YSc2Ga3N6 (P3m1)

YSc2Ga3N6 was built from YSc2In3N6 (P3m1; itself made from ScN by substitution) by replacing In by Ga.

How was it computed?
Structure relaxed by PBEsol in the program VASP. Also run on that structure: the hybrid HSEsol (VASP). Relaxed separately: the machine-learned potential PET-OMAD-S.

Computing times, on virtual CPUs of a shared server
Method | k-points | One run
PBEsol (VASP) | 9×9×2 | 3.2 min on 1 CPU
mBJ (VASP) | 9×9×2 | 19 min on 2 CPUs
HSEsol (VASP) | 5×5×1 | 11 min on 6 CPUs
PET-OMAD-S | n/a | under 1 s on 1 CPU
One run is the wall time to compute the 12-atom cell from scratch, at fixed geometry with those k-points, plus any analysis of its bands, orbitals and charges, which differs between methods.

A machine-learned potential finds that this structure, once disturbed, distorts and gains at least 27 meV per atom. The HSEsol k-mesh misses a band edge, which was reached by a step of 0.27 eV along the PBEsol bands. In PBEsol, the valence edge lies off the points of symmetry and was only roughly located, which at times puts the hole mass 10% or more off.

What does the calculation predict?
Property | Method and value
Band gap (eV) | PBEsol gives 0.69, HSEsol gives 1.73
Formation energy (eV/atom) | PBEsol gives −1.029, PET-OMAD-S gives −1.031
Volume per atom (Å³) | PBEsol gives 10.81, PET-OMAD-S gives 10.78
Harmonic-mean electron mass (m_e) | PBEsol gives 0.395
Harmonic-mean hole mass (m_e) | PBEsol gives 0.62

In PBEsol the gap is indirect; the valence edge is mainly N p; the conduction edge is mainly Y d and Sc d.

What is known of its stability?
At 0 K, PET-OMAD-S finds it unstable, with imaginary vibration at the zone centre (down to 93i cm⁻¹).

Where are the atoms?
The crystal is trigonal (P3m1). Its primitive cell in fractional coordinates:
a, b, c = 3.152, 3.152, 15.085 Å; α, β, γ = 90°, 90°, 120°
N 0 0 0.7592
N 0.3333 0.6667 0.5674
N 0.6667 0.3333 0.412
N 0 0 0.244
N 0.3333 0.6667 0.0863
N 0.6667 0.3333 0.9289
Sc 0.3333 0.6667 0.8459
Sc 0.3333 0.6667 0.3288
Y 0.6667 0.3333 0.6625
Ga 0 0 0.0071
Ga 0 0 0.4909
Ga 0.6667 0.3333 0.167